SmSc2Pd3 (P4/mmm)

SmSc2Pd3 was modelled from YSc2Pd3 (P4/mmm) by replacing Y by Sm.

How was it computed?
VASP relaxed the cell in PBEsol, with PBE PAW potentials (Sc_sv, Pd, Sm), a 500 eV cutoff, Gaussian smearing of 0.1 eV. That geometry also served for PBEsol+SOC (VASP). A copy was also relaxed with the machine-learned potential MACE-MPA-0.

Computing times, on virtual CPUs of a shared Intel Xeon server
Method | k-points | One run
PBEsol (VASP) | 11×11×4 | not given
PBEsol+SOC (VASP) | 11×11×4 | not given
MACE-MPA-0 | n/a | under 1 s on 1 CPU
PBEsol+DMFT (w2dynamics) | 12×12×4 | 11 min on 8 CPUs
One run is the wall time to compute the 6-atom cell from scratch, at fixed geometry with those k-points, plus any analysis of its bands, orbitals and charges, which differs between methods. DMFT's k-points and times are for primitive cells, which can have fewer atoms, and one run covers its bands and all the iterations of its loop.

PBEsol: Without U the 4f levels lie too near the Fermi level. PBEsol+SOC: Without U the 4f levels lie too near the Fermi level; the spins' axis needn't be the easy one; such a functional's orbital moments tend to be too small, by 30 to 50% in metallic Fe and Co and several times over in CoO; the orbital moments and any gap depend on which of an open shell's states the run finds, which needn't be the lowest. The spins were started parallel, and another order may lie lower.

What does the calculation predict?
Formation energy (eV/atom): PBEsol gives −0.816, MACE-MPA-0 gives −0.859
Spin moment per atom (μB): PBEsol gives 1.00, PBEsol+SOC gives 0.98
Volume per atom (Å³): PBEsol gives 18.89, MACE-MPA-0 gives 19.67
Bulk modulus (GPa): MACE-MPA-0 gives 88

It has no band gap in PBEsol, and the states at the Fermi level are mainly Sm f. r2SCAN-L in the program VASP has no result, as it failed a test of convergence. Dynamical mean-field theory (PBEsol+DMFT in w2dynamics; U = 5.1 eV and J = 0.7 eV on Pd d; no 4f states) describes the paramagnet at 600 K. Such results depend on U and J. The paramagnet is a Fermi liquid. It has a mass enhancement of 1.0 and no large unscreened d moment.

What is known of its stability?
At 0 K, MACE-MPA-0 finds no imaginary vibration in a supercell of 24 atoms.

Where are the atoms?
The crystal is tetragonal (P4/mmm). Its primitive cell in fractional coordinates:
a, b, c = 3.314, 3.314, 10.318 Å; α, β, γ = 90°, 90°, 90°
Sc 0 0 0.3422
Sc 0 0 0.6578
Sm 0 0 0
Pd 0.5 0.5 0.5
Pd 0.5 0.5 0.2026
Pd 0.5 0.5 0.7974